Hf2CuIn (I4/mmm)

The starting structure is a calculated one from the Alexandria database (agm005699845).

Structure relaxed by r2SCAN in our DFT code. Also run on that structure: the hybrid HSE06 (our DFT code). Relaxed separately: PBEsol (our DFT code) and the machine-learned potential PET-OMat-S.

Computing times, on virtual CPUs of a shared AMD EPYC server
Method | k-points | One run
r2SCAN (our DFT code) | 9×9×9 | 2 min on 1 CPU
r2SCAN (VASP) | 9×9×9 | not given
PBEsol (our DFT code) | 9×9×9 | 67 s on 1 CPU
r2SCAN+rVV10 (our DFT code) | 9×9×9 | 53 s on 1 CPU
HSE06 (our DFT code) | 9×9×9 | 53 s on 16 CPUs
PET-OMat-S | n/a | under 1 s on 1 CPU
One run is the wall time to compute the 8-atom cell from scratch, at fixed geometry with those k-points, plus any analysis of its bands, orbitals and charges, which differs between methods.

HSE06 tends to make a metal's bands too wide and its moments too large, so a GGA is often nearer to measurement. The density of states is a broadened average over interpolated bands, and can be 20% or more from the value at the Fermi level itself.

Property | Method and value
Formation energy (eV/atom) | r2SCAN gives −0.198, PBEsol gives −0.191, PET-OMat-S gives −0.154
Volume per atom (Å³) | r2SCAN gives 18.89, PBEsol gives 18.45, PET-OMat-S gives 19.18
Bulk modulus (GPa) | PBEsol gives 123, PET-OMat-S gives 107
Density of states at E_F (states/eV per atom) | r2SCAN gives 0.63, HSE06 gives 0.46, PBEsol gives 0.68
Shear modulus (GPa) | PBEsol gives 59, PET-OMat-S gives 48
Debye temperature from elasticity (K) | PBEsol gives 279, PET-OMat-S gives 253
Highest phonon at Γ (cm⁻¹) | PBEsol gives 181, PET-OMat-S gives 173

It has no band gap in r2SCAN, and the states at the Fermi level are mainly Hf d. It has none in HSE06 either.

At 0 K, PBEsol finds no imaginary vibration at the zone centre.

The crystal is tetragonal (I4/mmm). Its primitive cell in fractional coordinates:
a, b, c = 4.427, 4.427, 8.322 Å; α, β, γ = 105.43°, 74.57°, 90°
Cu 0.75 0.75 0.5
Cu 0.25 0.25 0.5
In 0.357 0.643 0.286
In 0.643 0.357 0.714
Hf 0.5 0 0
Hf 0 0.5 0
Hf 0.1449 0.8551 0.7101
Hf 0.8551 0.1449 0.2899